Relaxed structures: SrAg4PSb

In SrAg4PSb, every Sr atom was replaced by Ca, Ba or Eu. Each began in the structure of SrAg4PSb, and the atoms and the lattice relaxed within its symmetry.

CaAg4PSb (R3m), held on the lattice of SrAg4PSb, relaxed in PBEsol (VASP):
{"group": "R3m", "cell": {"a": 4.549, "c": 24.392}, "sites": [["Ag", "3a", 0, 0, 0.1497], ["Ag", "3a", 0, 0, 0.4353], ["Ag", "3a", 0, 0, 0.5726], ["Ag", "3a", 0, 0, 0.8565], ["Ca", "3a", 0, 0, 0.9912], ["P", "3a", 0, 0, 0.2555], ["Sb", "3a", 0, 0, 0.7392]]}
